Relaxed structures: CoAl

Films of CoAl with (110) faces were cut to different thicknesses. Each has the bulk's composition, and bare surfaces. The in-plane lattice was held at the bulk's, and all atoms relaxed.

The (110) surface of CoAl (Pm-3m), 6.0 Å film, relaxed in PBE (VASP):
6
Lattice="2.851 0 0 0 4.032 0 0 0 17.032" pbc="T T F"
Al 0 2.016 6.426
Co 1.426 0 6.573
Al 0 0 8.516
Co 1.426 2.016 8.516
Co 1.426 0 10.459
Al 0 2.016 10.606

The (110) surface of CoAl (Pm-3m), 8.1 Å film, relaxed in PBE (VASP):
8
Lattice="2.851 0 0 0 4.032 0 0 0 19.048" pbc="T T F"
Al 0 2.016 6.406
Co 1.426 0 6.577
Al 0 0 8.517
Co 1.426 2.016 8.526
Co 1.426 0 10.522
Al 0 2.016 10.531
Co 1.426 2.016 12.471
Al 0 0 12.642

The (110) surface of CoAl (Pm-3m), 10.1 Å film, relaxed in PBE (VASP):
10
Lattice="2.851 0 0 0 4.032 0 0 0 21.064" pbc="T T F"
Al 0 2.016 6.397
Co 1.426 0 6.579
Al 0 0 8.51
Co 1.426 2.016 8.53
Co 1.426 0 10.532
Al 0 2.016 10.532
Co 1.426 2.016 12.534
Al 0 0 12.554
Co 1.426 0 14.485
Al 0 2.016 14.667

The (110) surface of CoAl (Pm-3m), 12.1 Å film, relaxed in PBE (VASP):
12
Lattice="2.851 0 0 0 4.032 0 0 0 23.08" pbc="T T F"
Al 0 2.016 6.395
Co 1.426 0 6.578
Al 0 0 8.506
Co 1.426 2.016 8.534
Co 1.426 0 10.537
Al 0 2.016 10.525
Co 1.426 2.016 12.543
Al 0 0 12.555
Co 1.426 0 14.546
Al 0 2.016 14.574
Co 1.426 2.016 16.502
Al 0 0 16.685
